Tetragonal ZrNiGe4 from first principles

ZrNiGe4 was modelled from ZrPtGe4 (P2/m; itself made from PtGe2 by substitution) by replacing Pt by Ni.

How was it computed?
The geometry is from PBEsol (VASP, 500 eV cutoff) under symmetry constraints. Values from the machine-learned potential PET-OMat-S and r2SCAN (GPAW) follow a separate relaxation.

Computing times, on virtual CPUs of a shared Intel Xeon server
Method | k-points | One run
PBEsol (VASP) | 6×13×8 | not given
OFR2 (VASP) | 6×13×8 | not given
r2SCAN (GPAW) | 6×13×8 | 13 min on 4 CPUs
RPA@r2SCAN (VASP) | n/a | not given
PET-OMat-S | n/a | under 1 s on 1 CPU
PBEsol+DMFT (w2dynamics) | 10×10×6 | not given
One run is the wall time to compute the 6-atom cell from scratch, at fixed geometry with those k-points, plus any analysis of its bands, orbitals and charges, which differs between methods. The RPA's time for a cell covers about twenty starts of its program, on the primitive cell and several k-meshes, which count as one run. DMFT's k-points and times are for primitive cells, which can have fewer atoms, and one run covers its bands and all the iterations of its loop.

The cell's proportions changed by 69% as it relaxed. The properties listed below are for a state with no moment on Ni. The density of states is a broadened average over interpolated bands, and can be 20% or more from the value at the Fermi level itself.

Where are the atoms?
The crystal is tetragonal, P4/mmm (No. 123), with a = 3.793 Å, c = 7.270 Å. Its sites are Ge 4i (0, 1/2, 0.212); Zr 1d (1/2, 1/2, 1/2); Ni 1a (0, 0, 0).

What does the calculation predict?
Formation energy (eV/atom): PBEsol gives −0.305, PET-OMat-S gives −0.227, r2SCAN gives −0.244
Volume per atom (Å³): PBEsol gives 17.43, PET-OMat-S gives 18.11, r2SCAN gives 17.67
Bulk modulus (GPa): PET-OMat-S gives 98
Density of states at E_F (states/eV per atom): PBEsol gives 0.44, r2SCAN gives 0.41

It has no band gap in PBEsol. Dynamical mean-field theory (PBEsol+DMFT in w2dynamics; U = 8.5 eV and J = 0.93 eV on Ni d) describes the paramagnet at 600 K. Such results depend on U and J. The paramagnet is a Fermi liquid. It has a mass enhancement of 1.0 and no large unscreened d moment.

What is known of its stability?
At 0 K, PET-OMat-S finds no imaginary vibration in a supercell of 24 atoms. The RPA's numerical error is about 5 meV per atom in a crystal with a clear gap and 15 in one without, or at times three times that, so it doesn't resolve smaller differences. Its formation energies count from magnetic elements whose own energies can be 0.1 to 0.2 eV per atom off. In RPA@r2SCAN (VASP), at the PBEsol geometry and so with some strain energy, this crystal's formation energy from the elements is −0.198 eV/atom.